CsNaMgBr4 (I4mm)

CsNaMgBr4 was modelled from KNaMgCl4 (I4mm; itself made from K2MgCl4 by substitution) by replacing K by Cs, then replacing Cl by Br.

Method
Structure relaxed by PBEsol in the program GPAW. Relaxed separately: the machine-learned potential SevenNet-0.

Computing times, on virtual CPUs of a shared server
Method | k-points | One run
PBEsol (GPAW) | 5×5×5 | 6.7 min on 2 CPUs
SevenNet-0 | n/a | under 1 s on 1 CPU
One run is the wall time to compute the 7-atom cell from scratch, at fixed geometry with those k-points, plus any analysis of its bands, orbitals and charges, which differs between methods.

A machine-learned potential finds that this structure, once disturbed, distorts and gains at least 28 meV per atom. The formation energy's elemental references include the Br2 molecule.

Structure
The crystal is tetragonal (I4mm). Its primitive cell in POSCAR format:
CsNaMgBr4
1.0
-5.2921 0 0
0 5.2921 0
2.646 -2.646 -8.5633
Na Mg Br Cs
1 1 4 1
Direct
0.3898 0.3898 0.7796
0.9963 0.9963 0.9925
0.1489 0.1489 0.2977
0.8435 0.8435 0.687
0.989 0.489 0.9779
0.489 0.989 0.9779
0.6436 0.6436 0.2873

Na has 4 Br at 3.14 Å; Mg has 6 Br at 2.61 to 2.65 Å.

Stability
At 0 K, SevenNet-0 finds it unstable, with imaginary vibration at the zone centre (down to 29i cm⁻¹).

Properties
Property | PBEsol | SevenNet-0
Band gap (eV) | 3.53 | n/a
Formation energy (eV/atom) | −1.681 | −1.648
Volume per atom (Å³) | 34.26 | 37.07

In PBEsol the gap is indirect; the valence edge is mainly Br p.